Relaxed structures: NbWMo6

One point defect at a time was put into NbWMo6: W-on-Mo antisite (site 1 of 3); Mo vacancy (site 3 of 3); Nb-on-W antisite. The perfect cell has 32 atoms. Its lattice was held, and the atoms relaxed.

A neutral W-on-Mo antisite (site 1 of 3) in NbWMo6 (P4/mmm), 32-atom cell, relaxed in r2SCAN:
{"group": "I4/mmm", "cell": {"a": 8.963, "c": 12.679}, "sites": [["Mo", "2b", 0, 0, 0.5], ["Mo", "4c", 0, 0.5, 0], ["Mo", "8f", 0.25, 0.25, 0.25], ["Mo", "16n", 0, 0.2499, 0.3761], ["Mo", "16n", 0, 0.2502, 0.124], ["Nb", "4d", 0, 0.5, 0.25], ["Nb", "4e", 0, 0, 0.2499], ["W", "2a", 0, 0, 0], ["W", "8h", 0.2499, 0.2499, 0]]}

A neutral W-on-Mo antisite (site 1 of 3) in NbWMo6 (P4/mmm), 32-atom cell, relaxed in PBEsol:
{"group": "I4/mmm", "cell": {"a": 8.903, "c": 12.599}, "sites": [["Mo", "2b", 0, 0, 0.5], ["Mo", "4c", 0, 0.5, 0], ["Mo", "8f", 0.25, 0.25, 0.25], ["Mo", "16n", 0, 0.2499, 0.3759], ["Mo", "16n", 0, 0.2502, 0.1243], ["Nb", "4d", 0, 0.5, 0.25], ["Nb", "4e", 0, 0, 0.25], ["W", "2a", 0, 0, 0], ["W", "8h", 0.2499, 0.2499, 0]]}

A neutral Mo vacancy (site 3 of 3) in NbWMo6 (P4/mmm), 32-atom cell, relaxed in r2SCAN:
{"group": "Imm2", "cell": {"a": 8.963, "b": 8.963, "c": 12.679}, "sites": [["Mo", "2a", 0, 0, 0.1237], ["Mo", "2a", 0, 0, 0.6204], ["Mo", "2a", 0, 0, 0.8754], ["Mo", "2b", 0, 0.5, 0.123], ["Mo", "2b", 0, 0.5, 0.3761], ["Mo", "2b", 0, 0.5, 0.6236], ["Mo", "2b", 0, 0.5, 0.8751], ["Mo", "4c", 0.2487, 0, 0.4998], ["Mo", "4c", 0.2492, 0.5, 0.5008], ["Mo", "4d", 0, 0.2496, 0.2509], ["Mo", "4d", 0, 0.2521, 0.7495], ["Mo", "8e", 0.2478, 0.2489, 0.3766], ["Mo", "8e", 0.2497, 0.2507, 0.6241], ["Nb", "4c", 0.243, 0, 0.2529], ["Nb", "4c", 0.2497, 0, 0.7499], ["W", "4d", 0, 0.2482, 0.4987], ["W", "4d", 0, 0.2496, 0.9996]]}

A neutral Mo vacancy (site 3 of 3) in NbWMo6 (P4/mmm), 32-atom cell, relaxed in PBEsol:
{"group": "Imm2", "cell": {"a": 8.903, "b": 8.903, "c": 12.599}, "sites": [["Mo", "2a", 0, 0, 0.1238], ["Mo", "2a", 0, 0, 0.6209], ["Mo", "2a", 0, 0, 0.8753], ["Mo", "2b", 0, 0.5, 0.1233], ["Mo", "2b", 0, 0.5, 0.376], ["Mo", "2b", 0, 0.5, 0.6238], ["Mo", "2b", 0, 0.5, 0.8751], ["Mo", "4c", 0.2485, 0, 0.4997], ["Mo", "4c", 0.2495, 0.5, 0.5006], ["Mo", "4d", 0, 0.2492, 0.251], ["Mo", "4d", 0, 0.2518, 0.7496], ["Mo", "8e", 0.248, 0.249, 0.3763], ["Mo", "8e", 0.2497, 0.2506, 0.6242], ["Nb", "4c", 0.2432, 0, 0.2529], ["Nb", "4c", 0.2497, 0, 0.7499], ["W", "4d", 0, 0.2479, 0.4986], ["W", "4d", 0, 0.2496, 0.9996]]}

A neutral Nb-on-W antisite in NbWMo6 (P4/mmm), 32-atom cell, relaxed in r2SCAN:
{"group": "I4/mmm", "cell": {"a": 8.963, "c": 12.679}, "sites": [["Mo", "4d", 0, 0.5, 0.25], ["Mo", "4e", 0, 0, 0.2493], ["Mo", "8h", 0.2493, 0.2493, 0], ["Mo", "16n", 0, 0.2495, 0.1237], ["Mo", "16n", 0, 0.2516, 0.3753], ["Nb", "2b", 0, 0, 0.5], ["Nb", "8f", 0.25, 0.25, 0.25], ["W", "2a", 0, 0, 0], ["W", "4c", 0, 0.5, 0]]}

A neutral Nb-on-W antisite in NbWMo6 (P4/mmm), 32-atom cell, relaxed in PBEsol:
{"group": "I4/mmm", "cell": {"a": 8.903, "c": 12.599}, "sites": [["Mo", "4d", 0, 0.5, 0.25], ["Mo", "4e", 0, 0, 0.2493], ["Mo", "8h", 0.2493, 0.2493, 0], ["Mo", "16n", 0, 0.2496, 0.1239], ["Mo", "16n", 0, 0.2514, 0.3753], ["Nb", "2b", 0, 0, 0.5], ["Nb", "8f", 0.25, 0.25, 0.25], ["W", "2a", 0, 0, 0], ["W", "4c", 0, 0.5, 0]]}
